Cs2HgSe (Fm-3m)

Cs2HgSe was built from Cs2HgTe (Fm-3m) by replacing Te by Se.

Method
VASP relaxed the cell in PBEsol, with PBE PAW potentials (Se, Cs_sv, Hg), a 450 eV cutoff, Gaussian smearing of 0.02 eV. That geometry also served for G0W0@LDA (ABINIT). A copy was also relaxed with the machine-learned potential PET-OMAD-S+D3(BJ) and r2SCAN (VASP).

Computing times, on virtual CPUs of a shared server
Method | k-points | One run
PBEsol (VASP) | 6×6×6 | not given
r2SCAN (VASP) | 6×6×6 | not given
HSE06 (PySCF) | 3×3×3 | 8.7 min on 1 CPU
G0W0@LDA (ABINIT) | 3×3×3 | not given
PET-OMAD-S+D3(BJ) | n/a | under 1 s on 1 CPU
One run is the wall time to compute the 4-atom cell from scratch, at fixed geometry with those k-points, plus any analysis of its bands, orbitals and charges, which differs between methods.

The G0W0@LDA k-mesh misses a band edge, which was reached by a step of 0.41 eV along the PBEsol bands. Spin-orbit coupling is left out of the properties listed below, though the crystal holds Hg. In PBEsol, the conduction edge lies off the points of symmetry and was only roughly located, which at times puts the electron mass 10% or more off.

Structure
Cubic, Fm-3m (No. 225), with a = 8.457 Å
Se 4a (0, 0, 0)
Cs 8c (1/4, 1/4, 1/4)
Hg 4b (0, 0, 1/2)

Properties
Band gap (eV): PBEsol gives 1.66, G0W0@LDA gives 2.57, r2SCAN gives 2.02
Formation energy (eV/atom): PBEsol gives −0.766, PET-OMAD-S+D3(BJ) gives −0.804, r2SCAN gives −0.936
Volume per atom (Å³): PBEsol gives 37.80, PET-OMAD-S+D3(BJ) gives 34.74, r2SCAN gives 40.28
Bulk modulus (GPa): PBEsol gives 16, PET-OMAD-S+D3(BJ) gives 21, r2SCAN gives 16
Harmonic-mean electron mass (m_e): PBEsol gives 0.281
Harmonic-mean hole mass (m_e): PBEsol gives 0.87
Long-wavelength refractive index: PBEsol gives 2.59

In PBEsol the gap is indirect; the valence edge is mainly Se p; the conduction edge is mainly Hg p and Cs d.

Stability
At 0 K, PBEsol finds no imaginary vibration at the zone centre, though PET-OMAD-S+D3(BJ) finds a vibration that is very soft or unstable.